Relaxed structures: Ru2NiCu

In Ru2NiCu, one Cu atom in 9 was replaced by Li, Mn or Fe. All runs used one cell of 36 atoms, in which the atoms and the lattice relaxed.

Ru2NiCu (P4/mmm), relaxed in r2SCAN:
{"group": "P4/mmm", "cell": {"a": 2.571, "c": 7.49}, "sites": [["Cu", "1c", 0.5, 0.5, 0], ["Ni", "1d", 0.5, 0.5, 0.5], ["Ru", "2g", 0, 0, 0.2588]]}

Ru2NiCu (P4/mmm), relaxed in PBEsol:
{"group": "P4/mmm", "cell": {"a": 2.562, "c": 7.449}, "sites": [["Cu", "1c", 0.5, 0.5, 0], ["Ni", "1d", 0.5, 0.5, 0.5], ["Ru", "2g", 0, 0, 0.2582]]}

Ru2NiCu (P4/mmm), relaxed in r2SCAN+rVV10:
{"group": "P4/mmm", "cell": {"a": 2.565, "c": 7.448}, "sites": [["Cu", "1c", 0.5, 0.5, 0], ["Ni", "1d", 0.5, 0.5, 0.5], ["Ru", "2g", 0, 0, 0.2585]]}

Li substituting for Cu in Ru2NiCu (P4/mmm), 1 in 9, relaxed in r2SCAN:
{"group": "P4/mmm", "cell": {"a": 7.684, "c": 7.546}, "sites": [["Cu", "4j", 0.3324, 0.3324, 0], ["Cu", "4l", 0, 0.3323, 0], ["Li", "1a", 0, 0, 0], ["Ni", "1b", 0, 0, 0.5], ["Ni", "4k", 0.3331, 0.3331, 0.5], ["Ni", "4m", 0, 0.334, 0.5], ["Ru", "2h", 0.5, 0.5, 0.2602], ["Ru", "8r", 0.1652, 0.1652, 0.2598], ["Ru", "8t", 0.1657, 0.5, 0.258]]}

Li substituting for Cu in Ru2NiCu (P4/mmm), 1 in 9, relaxed in PBEsol:
{"group": "P4/mmm", "cell": {"a": 7.661, "c": 7.499}, "sites": [["Cu", "4j", 0.3324, 0.3324, 0], ["Cu", "4l", 0, 0.3319, 0], ["Li", "1a", 0, 0, 0], ["Ni", "1b", 0, 0, 0.5], ["Ni", "4k", 0.3332, 0.3332, 0.5], ["Ni", "4m", 0, 0.3341, 0.5], ["Ru", "2h", 0.5, 0.5, 0.2593], ["Ru", "8r", 0.1655, 0.1655, 0.2593], ["Ru", "8t", 0.166, 0.5, 0.2574]]}

Li substituting for Cu in Ru2NiCu (P4/mmm), 1 in 9, relaxed in r2SCAN+rVV10:
{"group": "P4/mmm", "cell": {"a": 7.669, "c": 7.503}, "sites": [["Cu", "4j", 0.3325, 0.3325, 0], ["Cu", "4l", 0, 0.3322, 0], ["Li", "1a", 0, 0, 0], ["Ni", "1b", 0, 0, 0.5], ["Ni", "4k", 0.3331, 0.3331, 0.5], ["Ni", "4m", 0, 0.334, 0.5], ["Ru", "2h", 0.5, 0.5, 0.2599], ["Ru", "8r", 0.1652, 0.1652, 0.2595], ["Ru", "8t", 0.1657, 0.5, 0.2577]]}

Mn substituting for Cu in Ru2NiCu (P4/mmm), 1 in 9, spin-polarized, relaxed in r2SCAN:
{"group": "P4/mmm", "cell": {"a": 7.736, "c": 7.48}, "sites": [["Cu", "4j", 0.3333, 0.3333, 0], ["Cu", "4l", 0, 0.3365, 0], ["Mn", "1a", 0, 0, 0], ["Ni", "1b", 0, 0, 0.5], ["Ni", "4k", 0.3358, 0.3358, 0.5], ["Ni", "4m", 0, 0.3331, 0.5], ["Ru", "2h", 0.5, 0.5, 0.2585], ["Ru", "8r", 0.1665, 0.1665, 0.2578], ["Ru", "8t", 0.1671, 0.5, 0.2592]]}

Mn substituting for Cu in Ru2NiCu (P4/mmm), 1 in 9, spin-polarized, relaxed in PBEsol:
{"group": "P4/mmm", "cell": {"a": 7.716, "c": 7.385}, "sites": [["Cu", "4j", 0.3337, 0.3337, 0], ["Cu", "4l", 0, 0.3356, 0], ["Mn", "1a", 0, 0, 0], ["Ni", "1b", 0, 0, 0.5], ["Ni", "4k", 0.3354, 0.3354, 0.5], ["Ni", "4m", 0, 0.333, 0.5], ["Ru", "2h", 0.5, 0.5, 0.2589], ["Ru", "8r", 0.1649, 0.1649, 0.2543], ["Ru", "8t", 0.1668, 0.5, 0.2589]]}

Mn substituting for Cu in Ru2NiCu (P4/mmm), 1 in 9, spin-polarized, relaxed in r2SCAN+rVV10:
{"group": "P4/mmm", "cell": {"a": 7.718, "c": 7.44}, "sites": [["Cu", "4j", 0.3333, 0.3333, 0], ["Cu", "4l", 0, 0.3364, 0], ["Mn", "1a", 0, 0, 0], ["Ni", "1b", 0, 0, 0.5], ["Ni", "4k", 0.3358, 0.3358, 0.5], ["Ni", "4m", 0, 0.3332, 0.5], ["Ru", "2h", 0.5, 0.5, 0.2582], ["Ru", "8r", 0.1665, 0.1665, 0.2575], ["Ru", "8t", 0.1671, 0.5, 0.2589]]}

Fe substituting for Cu in Ru2NiCu (P4/mmm), 1 in 9, spin-polarized, relaxed in r2SCAN:
{"group": "P4/mmm", "cell": {"a": 7.74, "c": 7.445}, "sites": [["Cu", "4j", 0.334, 0.334, 0], ["Cu", "4l", 0, 0.3362, 0], ["Fe", "1a", 0, 0, 0], ["Ni", "1b", 0, 0, 0.5], ["Ni", "4k", 0.3341, 0.3341, 0.5], ["Ni", "4m", 0, 0.3327, 0.5], ["Ru", "2h", 0.5, 0.5, 0.2596], ["Ru", "8r", 0.1661, 0.1661, 0.2558], ["Ru", "8t", 0.1665, 0.5, 0.2593]]}

Fe substituting for Cu in Ru2NiCu (P4/mmm), 1 in 9, spin-polarized, relaxed in PBEsol:
{"group": "P4/mmm", "cell": {"a": 7.716, "c": 7.376}, "sites": [["Cu", "4j", 0.3338, 0.3338, 0], ["Cu", "4l", 0, 0.3351, 0], ["Fe", "1a", 0, 0, 0], ["Ni", "1b", 0, 0, 0.5], ["Ni", "4k", 0.3344, 0.3344, 0.5], ["Ni", "4m", 0, 0.3325, 0.5], ["Ru", "2h", 0.5, 0.5, 0.2587], ["Ru", "8r", 0.165, 0.165, 0.2538], ["Ru", "8t", 0.1667, 0.5, 0.2592]]}

Fe substituting for Cu in Ru2NiCu (P4/mmm), 1 in 9, spin-polarized, relaxed in r2SCAN+rVV10:
{"group": "P4/mmm", "cell": {"a": 7.723, "c": 7.405}, "sites": [["Cu", "4j", 0.334, 0.334, 0], ["Cu", "4l", 0, 0.3362, 0], ["Fe", "1a", 0, 0, 0], ["Ni", "1b", 0, 0, 0.5], ["Ni", "4k", 0.3341, 0.3341, 0.5], ["Ni", "4m", 0, 0.3326, 0.5], ["Ru", "2h", 0.5, 0.5, 0.2594], ["Ru", "8r", 0.1661, 0.1661, 0.2554], ["Ru", "8t", 0.1665, 0.5, 0.2591]]}
